Relaxed structures: AlBN2

In AlBN2, every N atom was replaced by P, As or Sb. Each began in the structure of AlBN2, and the atoms and the lattice relaxed within its symmetry.

AlBN2 (P-6m2), unstable to distortion according to a learned potential, relaxed in PBE+D3(BJ) (Quantum ESPRESSO):
{"group": "P-6m2", "cell": {"a": 2.876, "c": 6.223}, "sites": [["Al", "1e", "2/3", "1/3", 0], ["B", "1b", 0, 0, 0.5], ["N", "1a", 0, 0, 0], ["N", "1d", "1/3", "2/3", 0.5]]}
